Relaxed structures: CoAuSi2

Films of CoAuSi2 with (100) faces were cut to different thicknesses. Each has the bulk's composition, and bare surfaces. Indices refer to the conventional cell of the ordered crystal (Pmn21). The in-plane lattice was held at the bulk's, and all atoms relaxed.

The (100) surface of CoAuSi2 (Pmn21), 3.5 Å film, relaxed in PBEsol:
8
Lattice="5.4323 0 0 0 5.8521 0 0 0 14.7383" pbc="T T F"
Au 1.358 1.464 5.769
Co 4.074 1.463 6.651
Si 0.005 3.075 7.078
Si 2.711 5.702 7.077
Si 5.428 0.149 7.66
Si 2.721 2.776 7.662
Co 1.358 4.389 8.088
Au 4.075 4.39 8.969
